Relaxed structures: VTe2

In a sheet of VTe2, every V atom was replaced by Ti, Nb or Ta. Each began in the structure of VTe2, and the atoms and the in-plane lattice relaxed within its symmetry.

A sheet of VTe2, spin-polarized, relaxed in WC (GPAW):
3
Lattice="3.5032 0 0 -1.7516 3.0339 0 0 0 16.4228" pbc="T T F"
Te 0 2.023 6.47
V 0 0 8.211
Te 1.752 1.011 9.953

A sheet of VTe2, spin-polarized, relaxed in revPBE (SIESTA) (doubtful):
3
Lattice="3.7398 0 0 -1.8699 3.2388 0 0 0 16.4228" pbc="T T F"
Te 0 2.159 6.482
V 0 0 8.211
Te 1.87 1.08 9.941

A sheet of TiTe2, relaxed in PBEsol (VASP):
3
Lattice="3.6634 0 0 -1.8317 3.1726 0 0 0 16.5172" pbc="T T F"
Te 0 2.115 6.508
Ti 0 0 8.259
Te 1.832 1.058 10.009

A sheet of TiTe2, relaxed in WC (GPAW):
3
Lattice="3.6648 0 0 -1.8324 3.1738 0 0 0 16.5172" pbc="T T F"
Te 0 2.116 6.508
Ti 0 0 8.259
Te 1.832 1.058 10.009

A sheet of NbTe2, relaxed in PBEsol (VASP):
3
Lattice="3.5786 0 0 -1.7893 3.0991 0 0 0 16.6153" pbc="T T F"
Te 0 2.066 6.442
Nb 0 0 8.308
Te 1.789 1.033 10.173

A sheet of NbTe2, relaxed in WC (GPAW):
3
Lattice="3.5871 0 0 -1.7936 3.1065 0 0 0 16.6153" pbc="T T F"
Te 0 2.071 6.449
Nb 0 0 8.308
Te 1.794 1.036 10.166

A sheet of NbTe2, relaxed in r2SCAN (VASP):
3
Lattice="3.7055 0 0 -1.8527 3.209 0 0 0 16.6153" pbc="T T F"
Te 0 2.139 6.491
Nb 0 0 8.308
Te 1.853 1.07 10.125

A sheet of TaTe2, relaxed in PBEsol (VASP):
3
Lattice="3.6119 0 0 -1.806 3.128 0 0 0 16.6153" pbc="T T F"
Te 0 2.085 6.47
Ta 0 0 8.308
Te 1.806 1.043 10.145

A sheet of TaTe2, relaxed in WC (GPAW):
3
Lattice="3.6197 0 0 -1.8099 3.1348 0 0 0 16.6153" pbc="T T F"
Te 0 2.09 6.474
Ta 0 0 8.308
Te 1.81 1.045 10.141

A sheet of TaTe2, relaxed in revPBE (SIESTA):
3
Lattice="3.7697 0 0 -1.8848 3.2646 0 0 0 16.6153" pbc="T T F"
Te 0 2.176 6.481
Ta 0 0 8.308
Te 1.885 1.088 10.134

A sheet of NbTe2, held on the lattice of VTe2, relaxed in PBEsol (VASP):
3
Lattice="3.5014 0 0 -1.7507 3.0323 0 0 0 16.4228" pbc="T T F"
Te 0 2.022 6.311
Nb 0 0 8.211
Te 1.751 1.011 10.112

A sheet of NbTe2, held on the lattice of VTe2, relaxed in WC (GPAW):
3
Lattice="3.5033 0 0 -1.7516 3.0339 0 0 0 16.4228" pbc="T T F"
Te 0 2.023 6.313
Nb 0 0 8.211
Te 1.752 1.011 10.11

A sheet of NbTe2, held on the lattice of VTe2, relaxed in r2SCAN (VASP):
3
Lattice="3.6721 0 0 -1.8361 3.1801 0 0 0 16.4228" pbc="T T F"
Te 0 2.12 6.379
Nb 0 0 8.211
Te 1.836 1.06 10.043
